Relaxed structures: RuB2

Films of RuB2 with (110) faces were cut to different thicknesses. Each has the bulk's composition, and bare surfaces. The in-plane lattice was held at the bulk's, and all atoms relaxed.

The (110) surface of RuB2 (Pmmn), 4.9 Å film, relaxed in r2SCAN (VASP):
12
Lattice="4.0398 0 0 0 5.4611 0 0 0 16.3801" pbc="T T F"
B 1.442 2.282 6.662
B 2.597 5.013 6.662
Ru 3.417 1.463 7.03
Ru 0.623 4.194 7.03
B 1.433 0.687 7.299
B 2.607 3.418 7.299
B 2.607 1.09 9.081
B 1.433 3.821 9.081
Ru 0.623 0.314 9.35
Ru 3.417 3.045 9.35
B 1.442 2.226 9.719
B 2.597 4.956 9.719

The (110) surface of RuB2 (Pmmn), 4.9 Å film, relaxed in PBEsol (Quantum ESPRESSO):
12
Lattice="4.0251 0 0 0 5.4361 0 0 0 16.3801" pbc="T T F"
B 1.438 2.276 6.655
B 2.587 4.994 6.655
Ru 3.415 1.461 7.039
Ru 0.61 4.179 7.039
B 1.433 0.69 7.332
B 2.592 3.408 7.332
B 2.592 1.079 9.048
B 1.433 3.797 9.048
Ru 0.61 0.308 9.341
Ru 3.415 3.026 9.341
B 1.438 2.211 9.725
B 2.587 4.93 9.725

The (110) surface of RuB2 (Pmmn), 7.3 Å film, relaxed in r2SCAN (VASP):
18
Lattice="4.0398 0 0 0 5.4611 0 0 0 18.8072" pbc="T T F"
B 1.444 2.27 6.634
B 2.596 5.001 6.634
Ru 3.423 1.451 7.032
Ru 0.617 4.182 7.032
B 1.445 0.678 7.314
B 2.595 3.408 7.314
B 2.568 1.048 8.929
B 1.472 3.779 8.929
Ru 0.612 0.275 9.404
Ru 3.427 3.005 9.404
B 1.472 2.232 9.878
B 2.568 4.962 9.878
B 2.595 2.602 11.493
B 1.445 5.333 11.493
Ru 0.617 1.829 11.775
Ru 3.423 4.559 11.775
B 2.596 1.01 12.174
B 1.444 3.74 12.174

The (110) surface of RuB2 (Pmmn), 7.3 Å film, relaxed in PBEsol (Quantum ESPRESSO):
18
Lattice="4.0251 0 0 0 5.4361 0 0 0 18.8072" pbc="T T F"
B 1.439 2.267 6.637
B 2.586 4.985 6.637
Ru 3.422 1.452 7.046
Ru 0.603 4.17 7.046
B 1.442 0.68 7.346
B 2.583 3.398 7.346
B 2.557 1.044 8.928
B 1.468 3.762 8.928
Ru 0.601 0.273 9.404
Ru 3.424 2.991 9.404
B 1.468 2.22 9.879
B 2.557 4.938 9.879
B 2.583 2.584 11.462
B 1.442 5.303 11.462
Ru 0.603 1.813 11.762
Ru 3.422 4.531 11.762
B 2.586 0.998 12.17
B 1.439 3.716 12.17

The (110) surface of RuB2 (Pmmn), 9.7 Å film, relaxed in r2SCAN (VASP):
24
Lattice="4.0398 0 0 0 5.4611 0 0 0 21.2343" pbc="T T F"
B 1.441 2.25 6.618
B 2.599 4.981 6.618
Ru 3.422 1.428 7.018
Ru 0.618 4.159 7.018
B 1.443 0.653 7.283
B 2.597 3.384 7.283
B 2.573 1.034 8.909
B 1.467 3.765 8.909
Ru 0.611 0.269 9.414
Ru 3.429 2.999 9.414
B 1.474 2.216 9.873
B 2.566 4.947 9.873
B 2.566 2.566 11.362
B 1.474 5.297 11.362
Ru 0.611 1.783 11.821
Ru 3.429 4.514 11.821
B 2.573 1.018 12.325
B 1.467 3.748 12.325
B 1.443 1.399 13.952
B 2.597 4.129 13.952
Ru 3.422 0.623 14.216
Ru 0.618 3.354 14.216
B 2.599 2.532 14.616
B 1.441 5.263 14.616

The (110) surface of RuB2 (Pmmn), 9.7 Å film, relaxed in PBEsol (Quantum ESPRESSO):
24
Lattice="4.0251 0 0 0 5.4361 0 0 0 21.2343" pbc="T T F"
B 1.436 2.25 6.631
B 2.589 4.968 6.631
Ru 3.421 1.433 7.042
Ru 0.604 4.151 7.042
B 1.44 0.659 7.33
B 2.585 3.377 7.33
B 2.562 1.035 8.919
B 1.463 3.753 8.919
Ru 0.6 0.271 9.419
Ru 3.425 2.989 9.419
B 1.468 2.207 9.879
B 2.557 4.925 9.879
B 2.557 2.553 11.355
B 1.468 5.271 11.355
Ru 0.6 1.772 11.815
Ru 3.425 4.49 11.815
B 2.562 1.008 12.315
B 1.463 3.726 12.315
B 1.44 1.384 13.904
B 2.585 4.102 13.904
Ru 3.421 0.61 14.192
Ru 0.604 3.328 14.192
B 2.589 2.51 14.603
B 1.436 5.228 14.603
